LaFeF6 (Fm-3m)

The starting structure is a calculated one from the Alexandria database (agm002389446).

Method
The geometry is from PBEsol (our DFT code, 420 eV cutoff) under symmetry constraints. Single-point runs followed with G0W0@HSE06 (VASP) and PBEsol+SOC (VASP).

Computing times, on virtual CPUs of a shared AMD EPYC server
Method | k-points | One run
PBEsol (our DFT code) | 7×7×7 | 28 s on 1 CPU
PBEsol+SOC (VASP) | 7×7×7 | not given
r2SCAN (our DFT code) | 7×7×7 | 29 s on 1 CPU
DD-r2SCANH (our DFT code) | 4×4×4 | 77 s on 2 CPUs
HSE06 (our DFT code) | 7×7×7 | 36 s on 12 CPUs
HSE06 (VASP) | 6×6×6 | not given
G0W0@HSE06 (VASP) | 3×3×3 | not given
PBEsol+DMFT (w2dynamics) | 10×10×10 | not given
One run is the wall time to compute the 8-atom cell from scratch, at fixed geometry with those k-points, plus any analysis of its bands, orbitals and charges, which differs between methods. HSE06 (VASP) takes its exact exchange from every second k-point along each axis. One run of DD-r2SCANH (our DFT code) leaves out the run for its permittivity. DMFT's k-points and times are for primitive cells, which can have fewer atoms, and one run covers its bands and all the iterations of its loop.

The G0W0@HSE06 k-mesh misses a band edge, which was reached by a step of 0.14 eV along the PBEsol bands. Bulk LaFeF6 was computed with parallel spins. At its relaxed geometry under PBEsol, the lower of two antiparallel starts ends within 15 meV per magnetic atom, so the true order is left open.

Structure
The crystal is cubic (Fm-3m). Its primitive cell in fractional coordinates:
a, b, c = 6.012, 6.012, 6.012 Å; α, β, γ = 60°, 60°, 60°
F 0.7278 0.2722 0.2722
F 0.2722 0.7278 0.7278
F 0.2722 0.7278 0.2722
F 0.7278 0.2722 0.7278
F 0.2722 0.2722 0.7278
F 0.7278 0.7278 0.2722
Fe 0.5 0.5 0.5
La 0 0 0

Properties
Property | Method and value
Band gap (eV) | PBEsol gives 1.47, G0W0@HSE06 gives 8.27, PBEsol+SOC gives 1.35
Formation energy (eV/atom) | PBEsol gives −3.084
Spin moment per atom (μB) | PBEsol gives 0.62, PBEsol+SOC gives 0.62
Volume per atom (Å³) | PBEsol gives 19.21

In PBEsol the valence edge is mainly F p and Fe d; the conduction edge is mainly Fe d. evGW0@r2SCAN in the program VASP has no result, as its cycles of GW didn't settle. Dynamical mean-field theory (PBEsol+DMFT in w2dynamics; U = 7.2 eV and J = 0.82 eV on Fe d; a static U of 12 eV on F p; no 4f states) describes the paramagnet at 600 K. Such results depend on U and J. The paramagnet is an insulator, but the Monte Carlo doesn't settle the size of its gap. It has unscreened d moments of up to 4.8 μB.

Stability
At 0 K, PBEsol finds no imaginary vibration at the zone centre, though r2SCAN in our DFT code finds a vibration that is very soft or unstable.